Orthorhombic Ba2SbNbO6 from first principles

This crystal was modelled from Pb2BiVO6 (Pmm2; itself made from PbTiO3 by substitution) by replacing Bi by Sb, then replacing V by Nb, then replacing Pb by Ba.

How was it computed?
Structure relaxed by rev-vdW-DF2 in the program VASP.

Computing times, on virtual CPUs of a shared server
Method | k-points | One run
rev-vdW-DF2 (VASP) | 8×4×6 | 1.9 min on 4 CPUs
r2SCAN+rVV10 (VASP) | 8×4×6 | 6 min on 2 CPUs
One run is the wall time to compute the 10-atom cell from scratch, at fixed geometry with those k-points, plus any analysis of its bands, orbitals and charges, which differs between methods.

The cell's proportions changed by 29% as it relaxed. The density of states is a broadened average over interpolated bands, and can be 20% or more from the value at the Fermi level itself.

Where are the atoms?
The crystal is orthorhombic (Pmm2). Its primitive cell in POSCAR format:
Ba2SbNbO6
1.0
4.225 0 0
0 8.4626 0
0 0 4.2447
O Nb Ba Sb
6 1 2 1
Direct
0.5 0.7708 0.4859
0 0 0.4506
0.5 0 0.9708
0.5 0.2292 0.4859
0 0.5 0.458
0.5 0.5 0.9563
0.5 0 0.4434
0 0.7503 0.9538
0 0.2497 0.9538
0.5 0.5 0.461

What does the calculation predict?
Property | rev-vdW-DF2
Formation energy (eV/atom) | −2.643
Volume per atom (Å³) | 15.18
Density of states at E_F (states/eV per atom) | 0.13

It has no band gap in rev-vdW-DF2, and the states at the Fermi level are mainly O p and Nb d.